Relaxed structures: Ga3Al2N2P3

One point defect at a time was put into Ga3Al2N2P3: N vacancy (1-fold site); Ga-on-Al antisite (next to 1 N); P vacancy (next to 3 Al and 1 Ga). The perfect cell has 30 atoms. Its lattice was held, and the atoms relaxed.

Ga3Al2N2P3 (Cm), relaxed in PBE (VASP):
{"group": "Cm", "cell": {"a": 6.298, "b": 3.636, "c": 15.004, "beta": 98.04}, "sites": [["Al", "2a", 0.1116, 0.5, 0.8348], ["Al", "2a", 0.204, 0, 0.6119], ["Ga", "2a", 0.0001, 0, 0.0004], ["Ga", "2a", 0.297, 0.5, 0.3908], ["Ga", "2a", 0.3899, 0, 0.1696], ["N", "2a", 0.044, 0, 0.132], ["N", "2a", 0.154, 0.5, 0.9622], ["P", "2a", 0.2568, 0, 0.7703], ["P", "2a", 0.3497, 0.5, 0.549], ["P", "2a", 0.4431, 0, 0.329]]}

A neutral Ga-on-Al antisite (next to 1 N) in Ga3Al2N2P3 (Cm), 30-atom cell, relaxed in PBE (VASP):
30
Lattice="5.4546 -3.1492 0 0 -6.2984 0 1.8182 -1.0497 -14.8563" pbc="T T T"
N 1.818 -5.249 -14.3
N 5.454 -5.249 -14.3
N 3.636 -2.099 -14.323
Al 1.818 -5.249 -12.412
Al 5.454 -5.249 -12.412
Ga 3.636 -2.099 -12.344
P 3.636 -6.277 -11.437
P 1.8 -3.16 -11.437
P 5.473 -3.16 -11.436
Al 3.637 -6.294 -9.084
Al 1.815 -3.151 -9.084
Al 5.458 -3.151 -9.084
P 5.452 -7.35 -8.153
P 3.637 -4.196 -8.153
P 1.821 -1.051 -8.153
Ga 5.454 -7.349 -5.803
Ga 3.636 -4.198 -5.803
Ga 1.819 -1.05 -5.803
P 1.818 -5.249 -4.889
P 5.455 -5.249 -4.889
P 3.636 -2.1 -4.887
Ga 1.818 -5.247 -2.524
Ga 5.453 -5.249 -2.524
Ga 3.637 -2.1 -2.522
N 3.637 -6.298 -1.968
N 1.818 -3.15 -1.968
N 5.454 -3.149 -1.968
Ga 3.628 -6.303 -0.013
Ga 1.818 -3.14 -0.013
Ga 0.008 -0.005 -0.013
